Relaxed structures: Ba2SnTiO6

A uniaxial stress strained Ba2SnTiO6 along [100]. Positive strain is tensile. The atoms and the rest of the lattice relaxed, so that the only stress is the imposed one.

Ba2SnTiO6 (P4/mmm), +1% uniaxial strain along [100], relaxed in PBE (VASP):
{"group": "Pmmm", "cell": {"a": 4.109, "b": 4.16, "c": 8.177}, "sites": [["Ba", "2t", 0.5, 0.5, 0.2421], ["O", "1b", 0.5, 0, 0], ["O", "1d", 0.5, 0, 0.5], ["O", "1e", 0, 0.5, 0], ["O", "1g", 0, 0.5, 0.5], ["O", "2q", 0, 0, 0.2402], ["Sn", "1c", 0, 0, 0.5], ["Ti", "1a", 0, 0, 0]]}

Ba2SnTiO6 (P4/mmm), +2% uniaxial strain along [100], relaxed in PBE (VASP):
{"group": "Pmmm", "cell": {"a": 4.099, "b": 4.202, "c": 8.157}, "sites": [["Ba", "2t", 0.5, 0.5, 0.2421], ["O", "1b", 0.5, 0, 0], ["O", "1d", 0.5, 0, 0.5], ["O", "1e", 0, 0.5, 0], ["O", "1g", 0, 0.5, 0.5], ["O", "2q", 0, 0, 0.2402], ["Sn", "1c", 0, 0, 0.5], ["Ti", "1a", 0, 0, 0]]}

Ba2SnTiO6 (P4/mmm), +3% uniaxial strain along [100], relaxed in PBE (VASP):
{"group": "Pmmm", "cell": {"a": 4.09, "b": 4.243, "c": 8.139}, "sites": [["Ba", "2t", 0.5, 0.5, 0.2421], ["O", "1b", 0.5, 0, 0], ["O", "1d", 0.5, 0, 0.5], ["O", "1e", 0, 0.5, 0], ["O", "1g", 0, 0.5, 0.5], ["O", "2q", 0, 0, 0.2402], ["Sn", "1c", 0, 0, 0.5], ["Ti", "1a", 0, 0, 0]]}

Ba2SnTiO6 (P4/mmm), +3% uniaxial strain along [100], other dimensions held, relaxed in PBE (VASP):
{"group": "Pmmm", "cell": {"a": 4.119, "b": 4.243, "c": 8.197}, "sites": [["Ba", "2t", 0.5, 0.5, 0.2418], ["O", "1b", 0.5, 0, 0], ["O", "1d", 0.5, 0, 0.5], ["O", "1e", 0, 0.5, 0], ["O", "1g", 0, 0.5, 0.5], ["O", "2q", 0, 0, 0.2399], ["Sn", "1c", 0, 0, 0.5], ["Ti", "1a", 0, 0, 0]]}
